Orthorhombic RbKPtTe2 from first principles

The starting structure is a calculated one from the Open Quantum Materials Database.

The geometry is from r2SCAN (our DFT code, 500 eV cutoff) under symmetry constraints. Single-point runs followed with the hybrid HSE06 (VASP). Values from PBEsol (our DFT code) and the machine-learned potential SevenNet-l3i5+D3(BJ) follow a separate relaxation.

Computing times, on virtual CPUs of a shared AMD EPYC server
Method | k-points | One run
r2SCAN (our DFT code) | 7×7×7 | 81 s on 1 CPU
r2SCAN (VASP) | 7×7×7 | not given
PBEsol (our DFT code) | 7×7×7 | 48 s on 1 CPU
r2SCAN+rVV10 (VASP) | 7×7×7 | not given
TM (VASP) | 7×7×7 | not given
sX-LDA (VASP) | 4×4×4 | not given
HSE06 (VASP) | 4×4×4 | not given
HSE06 (our DFT code) | 4×4×4 | 39 s on 2 CPUs
SevenNet-l3i5+D3(BJ) | n/a | under 1 s on 1 CPU
One run is the wall time to compute the 5-atom cell from scratch, at fixed geometry with those k-points, plus any analysis of its bands, orbitals and charges, which differs between methods. Semilocal runs correct the energies, forces and stresses of sX-LDA (VASP), HSE06 (VASP) and HSE06 (our DFT code) for a coarse k-mesh, and a single run's time leaves them out.

Spin-orbit coupling is left out of the properties listed below, though the crystal holds Pt and Te. The HSE06 k-mesh is coarse, which can put its gap about 0.1 eV off.

data_RbKPtTe2
_symmetry_space_group_name_H-M 'Imm2'
_symmetry_Int_Tables_number 44
_cell_length_a 4.004
_cell_length_b 8.079
_cell_length_c 10.552
_cell_angle_alpha 90
_cell_angle_beta 90
_cell_angle_gamma 90
loop_
_atom_site_label
_atom_site_fract_x
_atom_site_fract_y
_atom_site_fract_z
K1 0 0 0.5901
Rb1 0 0 0.9988
Te1 0 0.2165 0.2977
Pt1 0.5 0 0.298

Property | Method and value
Band gap (eV) | r2SCAN gives 1.11, HSE06 gives 1.61, PBEsol gives 0.83
Formation energy (eV/atom) | r2SCAN gives −0.960, PBEsol gives −0.777, SevenNet-l3i5+D3(BJ) gives −0.796
Volume per atom (Å³) | r2SCAN gives 34.13, PBEsol gives 33.03, SevenNet-l3i5+D3(BJ) gives 32.93
Bulk modulus (GPa) | PBEsol gives 25, SevenNet-l3i5+D3(BJ) gives 28
Harmonic-mean electron mass (m_e) | r2SCAN gives 0.426, HSE06 gives 0.402, PBEsol gives 0.396
Harmonic-mean hole mass (m_e) | HSE06 gives 0.52

In r2SCAN the gap is indirect; the valence edge is mainly Te p and Pt d; the conduction edge is mainly Te p and Pt d.

At 0 K, PBEsol finds no imaginary vibration at the zone centre.